Crystal record: TiHf3C3N (R3m)

The starting structure is that of Hf4C3N (R-3m), with 1/4 of the Hf replaced by Ti in one ordered arrangement.

The geometry is from PBEsol (VASP, 520 eV cutoff) under symmetry constraints. Values from the machine-learned potential MACE-MPA-0 follow a separate relaxation.

Computing times, on virtual CPUs of a shared server
Method | k-points | One run
PBEsol (VASP) | 14×14×14 | 3.9 min on 8 CPUs
MACE-MPA-0 | n/a | under 1 s on 1 CPU
One run is the wall time to compute the 8-atom cell from scratch, at fixed geometry with those k-points, plus any analysis of its bands, orbitals and charges, which differs between methods.

The density of states is a broadened average over interpolated bands, and can be 20% or more from the value at the Fermi level itself. The formation energy's elemental references include diamond-cubic C. The k-mesh alone can make changes of about 3% in the density of states, so its trend here is hardly resolved.

The crystal is trigonal (R3m). Its primitive cell in fractional coordinates:
a, b, c = 3.196, 3.196, 10.552 Å; α, β, γ = 98.71°, 98.71°, 60°
C 0.7457 0.7457 0.237
C 0.4992 0.4992 0.4975
C 0.2525 0.2525 0.7576
N 0.002 0.002 0.006
Ti 0.376 0.376 0.1279
Hf 0.123 0.123 0.369
Hf 0.8747 0.8747 0.624
Hf 0.627 0.627 0.8809

At 0 K, MACE-MPA-0 finds no imaginary vibration in a supercell of 32 atoms.

Formation energy (eV/atom): PBEsol gives −1.247, MACE-MPA-0 gives −1.207
Volume per atom (Å³): PBEsol gives 11.49, MACE-MPA-0 gives 11.85
Bulk modulus (GPa): MACE-MPA-0 gives 270
Density of states at E_F (states/eV per atom): PBEsol gives 0.19

It has no band gap in PBEsol, and the states at the Fermi level are mainly Ti d and Hf d.